Crystal record: Al8Te3Se (Amm2)

This crystal was derived from Sc2Te (I4/mmm) by replacing 25% of the Te by Se in an ordered pattern, then replacing Sc by Al.

Our DFT code relaxed the cell in PBEsol, with our DFT code's soft PAW datasets, plane waves to 420 eV, Gaussian smearing of 0.1 eV. That geometry also served for the hybrid HSE06 (our DFT code). A copy was also relaxed with r2SCAN (our DFT code).

Computing times, on virtual CPUs of a shared AMD EPYC server
Method | k-points | One run
PBEsol (our DFT code) | 6×6×6 | 73 s on 1 CPU
r2SCAN (our DFT code) | 6×6×6 | 78 s on 1 CPU
mBEEF (VASP) | 6×6×6 | not given
HSE06 (our DFT code) | 6×6×6 | 1.8 min on 8 CPUs
HISS (our DFT code) | 6×6×6 | 73 s on 8 CPUs
One run is the wall time to compute the 12-atom cell from scratch, at fixed geometry with those k-points, plus any analysis of its bands, orbitals and charges, which differs between methods.

An atom moved by 1.2 Å as the cell relaxed, so its bonds may not be those that it was built with. The cell's proportions changed by 26% as it relaxed. A machine-learned potential finds that this structure, once disturbed, distorts and gains at least 141 meV per atom. HSE06 tends to make a metal's bands too wide and its moments too large, so a GGA is often nearer to measurement. The density of states is a broadened average over interpolated bands, and can be 20% or more from the value at the Fermi level itself.

data_Al8Te3Se
_symmetry_space_group_name_H-M 'Amm2'
_symmetry_Int_Tables_number 38
_cell_length_a 5.273
_cell_length_b 5.266
_cell_length_c 18.471
_cell_angle_alpha 90
_cell_angle_beta 90
_cell_angle_gamma 90
loop_
_atom_site_label
_atom_site_fract_x
_atom_site_fract_y
_atom_site_fract_z
Al1 0.2499 0.2504 0.0004
Al2 0 0 0.8778
Al3 0.5 0 0.3784
Al4 0.5 0 0.6256
Al5 0 0 0.126
Se1 0 0 0.664
Te1 0.5 0 0.1804
Te2 0.5 0 0.8229
Te3 0 0 0.3232

At 0 K, PBEsol finds it unstable, with imaginary vibration at the zone centre (down to 145i cm⁻¹).

Method | Formation energy (eV/atom) | Volume per atom (Å³) | Density of states within 0.4 eV of E_F (states/eV per atom) | Highest phonon at Γ (cm⁻¹)
PBEsol | −0.014 | 21.37 | 0.33 | 396
HSE06 | n/a | n/a | 0.26 | n/a
r2SCAN | 0.007 | 23.16 | 0.29 | 423

It has no band gap in PBEsol, and the states at the Fermi level are mainly Al p and Te p. It has none in HSE06 or HISS either. The machine-learned potential MACE-MPA-0 has no result, as it relaxes the crystal to another structure.